Crystal record: NbMoCu2Al4 (C2)

NbMoCu2Al4 was derived from NbMoCu2Al4 (P-4m2; itself made from NbMoAl6 by substitution) by rearranging the Nb and Mo atoms into a pattern of space group C2.

r2SCAN: meta-GGA DFT (our DFT code), gave the structure
HSE06: hybrid DFT (our DFT code), at the r2SCAN geometry
MACE-MPA-0: machine-learned potential, relaxed for itself

Computing times, on virtual CPUs of a shared AMD EPYC server
Method | k-points | One run
r2SCAN (our DFT code) | 6×6×4 | 2.7 min on 4 CPUs
r2SCAN (VASP) | 6×6×4 | not given
v2-sregTM (VASP) | 6×6×4 | not given
r2SCAN+SOC (our DFT code) | 6×6×4 | 2.6 min on 12 CPUs
HSE06 (our DFT code) | 6×6×4 | 2.5 min on 16 CPUs
MACE-MPA-0 | n/a | under 1 s on 1 CPU
One run is the wall time to compute the 24-atom cell from scratch, at fixed geometry with those k-points, plus any analysis of its bands, orbitals and charges, which differs between methods.

HSE06 tends to make a metal's bands too wide and its moments too large, so a GGA is often nearer to measurement. The density of states is a broadened average over interpolated bands, and can be 20% or more from the value at the Fermi level itself. The k-mesh alone can make changes of about 3% in the density of states, so its trend here is hardly resolved.

Monoclinic, C2 (No. 5), with a = 5.194 Å, b = 15.587 Å, c = 8.643 Å, β = 90.0°
Al 2a (0, 0.5004, 0), 2a (0, 0.8301, 0), 2a (0, 0.1693, 0), 2b (0, 0.0032, 1/2), 2b (0, 0.3300, 1/2), 2b (0, 0.6672, 1/2), 4c (0.250, 0.0869, 0.250), 4c (0.242, 0.4146, 0.248), 4c (0.244, 0.2485, 0.752)
Cu 4c (0.245, 0.9167, 0.248), 4c (0.255, 0.2503, 0.248), 4c (0.250, 0.5828, 0.250)
Nb 2b (0, 0.4983, 1/2), 2b (0, 0.8355, 1/2), 2a (0, 0.9998, 0)
Mo 2b (0, 0.1666, 1/2), 2a (0, 0.3348, 0), 2a (0, 0.6653, 0)

Property | r2SCAN | HSE06 | MACE-MPA-0
Formation energy (eV/atom) | −0.186 | n/a | −0.217
Volume per atom (Å³) | 14.58 | n/a | 14.82
Bulk modulus (GPa) | n/a | n/a | 147
Density of states within 0.4 eV of E_F (states/eV per atom) | 0.58 | 0.43 | n/a

It has no band gap in r2SCAN. It has none in HSE06 either.

At 0 K, MACE-MPA-0 finds no imaginary vibration in a supercell of 48 atoms.